Cubic Sn6In2O from first principles

This crystal was built from Hf6In2O (Fm-3m) by replacing Hf by Sn.

VASP relaxed the cell in r2SCAN, with PBE PAW potentials (O, In_d, Sn_d), a 520 eV cutoff, Gaussian smearing of 0.1 eV. A copy was also relaxed with PBEsol (VASP) and the machine-learned potential MACE-MPA-0.

Computing times, on virtual CPUs of a shared Intel Xeon server
Method | k-points | One run
r2SCAN (VASP) | 7×7×7 | not given
r2SCAN (GPAW) | 7×7×7 | 26 min on 8 CPUs
PBEsol (VASP) | 7×7×7 | not given
SCAN (VASP) | 7×7×7 | not given
HSE06 (VASP) | 4×4×4 | not given
MACE-MPA-0 | n/a | under 1 s on 1 CPU
One run is the wall time to compute the 9-atom cell from scratch, at fixed geometry with those k-points, plus any analysis of its bands, orbitals and charges, which differs between methods.

A machine-learned potential finds that this structure, once disturbed, distorts and gains at least 76 meV per atom. The density of states is a broadened average over interpolated bands, and can be 20% or more from the value at the Fermi level itself.

The crystal is cubic (Fm-3m). Its primitive cell in POSCAR format:
Sn6In2O
1.0
0 4.7986 4.7986
4.7986 0 4.7986
4.7986 4.7986 0
O In Sn
1 2 6
Direct
0 0 0
0.25 0.25 0.25
0.75 0.75 0.75
0.747 0.253 0.253
0.253 0.747 0.747
0.253 0.747 0.253
0.747 0.253 0.747
0.253 0.253 0.747
0.747 0.747 0.253

At 0 K, MACE-MPA-0 finds it unstable, with imaginary vibration at the zone centre (down to 164i cm⁻¹). In r2SCAN it is unstable against its elements.

Property | r2SCAN | PBEsol | MACE-MPA-0
Formation energy (eV/atom) | 0.049 | −0.128 | −0.120
Volume per atom (Å³) | 24.55 | 23.93 | 25.42
Bulk modulus (GPa) | n/a | n/a | 35
Density of states at E_F (states/eV per atom) | 0.56 | 0.55 | n/a

It has no band gap in r2SCAN, and the states at the Fermi level are mainly Sn p.